Hg2SnS2Te (Imm2)

Hg2SnS2Te was built from Pb2SnS2Te (Imm2; itself made from PbS by substitution) by replacing Pb by Hg.

PBEsol: plane-wave DFT (VASP), gave the structure

Computing times, on virtual CPUs of a shared server
Method | k-points | One run
PBEsol (VASP) | 9×9×9 | 4 min on 1 CPU
LAK (VASP) | 9×9×9 | 5.5 min on 2 CPUs
One run is the wall time to compute the 6-atom cell from scratch, at fixed geometry with those k-points, plus any analysis of its bands, orbitals and charges, which differs between methods.

A machine-learned potential finds that this structure, once disturbed, distorts and gains at least 8 meV per atom. The density of states is a broadened average over interpolated bands, and can be 20% or more from the value at the Fermi level itself. The formation energy's elemental references include the S8 molecule.

{"space_group": "Imm2 (No. 44)", "abc_angstrom": [4.053, 5.662, 12.481], "angles": [90, 90, 90], "sites": [["S", "2b", 0.5, 0, 0.1801], ["S", "2b", 0, 0.5, 0.3236], ["Sn", "2a", 0, 0, 0.3177], ["Te", "2b", 0, 0.5, 0.008], ["Hg", "2a", 0, 0, 0.9904], ["Hg", "2a", 0, 0, 0.6802]]}

Formation energy (eV/atom): PBEsol gives −0.186
Volume per atom (Å³): PBEsol gives 23.87
Density of states at E_F (states/eV per atom): PBEsol gives 0.32

It has no band gap in PBEsol. The machine-learned potential PET-OMat-S has no result, as it relaxes the crystal to another structure.